Computed properties of Cu4Pt4Au (Imm2)

Cu4Pt4Au was built from Pt8Au (Immm) by replacing 50% of the Pt by Cu in an ordered pattern.

Method
r2SCAN: meta-GGA DFT (VASP), gave the structure
PBEsol: plane-wave DFT (Quantum ESPRESSO), relaxed for itself
PET-OMAD-S: machine-learned potential, relaxed for itself

Computing times, on virtual CPUs of a shared AMD EPYC server
Method | k-points | One run
r2SCAN (VASP) | 11×11×11 | not given
r2SCAN (GPAW) | 11×11×11 | 25 min on 8 CPUs
PBEsol (Quantum ESPRESSO) | 11×11×11 | not given
PET-OMAD-S | n/a | under 1 s on 1 CPU
One run is the wall time to compute the 9-atom cell from scratch, at fixed geometry with those k-points, plus any analysis of its bands, orbitals and charges, which differs between methods.

The density of states is a broadened average over interpolated bands, and can be 20% or more from the value at the Fermi level itself.

Properties
Property | Method and value
Formation energy (eV/atom) | r2SCAN gives −0.102, PBEsol gives −0.075, PET-OMAD-S gives −0.079
Volume per atom (Å³) | r2SCAN gives 14.05, PBEsol gives 13.71, PET-OMAD-S gives 13.74
Bulk modulus (GPa) | PET-OMAD-S gives 198
Density of states within 0.4 eV of E_F (states/eV per atom) | r2SCAN gives 0.63, PBEsol gives 0.68

It has no band gap in r2SCAN, and the states at the Fermi level are mainly Pt d.

Stability
At 0 K, PET-OMAD-S finds no imaginary vibration in a supercell of 36 atoms. Its r2SCAN energy of mixing from Pt8Au and Cu8Au in the Immm structure is −119 meV/atom.

Structure
The crystal is orthorhombic, Imm2 (No. 44), with a = 2.746 Å, b = 11.258 Å, c = 8.181 Å. Its sites are Cu 2a (0, 0, 0.665), 2a (0, 0, 0.335), 4d (0, 0.3305, 0.668); Pt 4d (0, 0.3391, 0.995), 4d (0, 0.3314, 0.327); Au 2a (0, 0, 0.019).